Relaxed structures: InGaZnO4

In InGaZnO4, one Ga atom in 4 was replaced by Ti or Pb. All runs used one cell of 28 atoms, in which the atoms and the lattice relaxed.

Ti substituting for Ga in InGaZnO4 (R3m), 1 in 4, spin-polarized, relaxed in PBE (VASP):
{"group": "R3m", "cell": {"a": 6.767, "c": 26.272}, "sites": [["Ga", "9b", 0.0024, 0.5012, 0.7868], ["In", "3a", 0, 0, 0.0041], ["In", "9b", 0.002, 0.501, 0.0019], ["O", "3a", 0, 0, 0.1216], ["O", "3a", 0, 0, 0.2939], ["O", "3a", 0, 0, 0.7116], ["O", "3a", 0, 0, 0.8636], ["O", "9b", 0.1672, 0.3344, 0.6294], ["O", "9b", 0.1687, 0.3375, 0.0455], ["O", "9b", 0.1689, 0.3378, 0.1955], ["O", "9b", 0.1723, 0.3445, 0.4542], ["Ti", "3a", 0, 0, 0.7866], ["Zn", "3a", 0, 0, 0.2176], ["Zn", "9b", 0.0015, 0.5008, 0.2203]]}
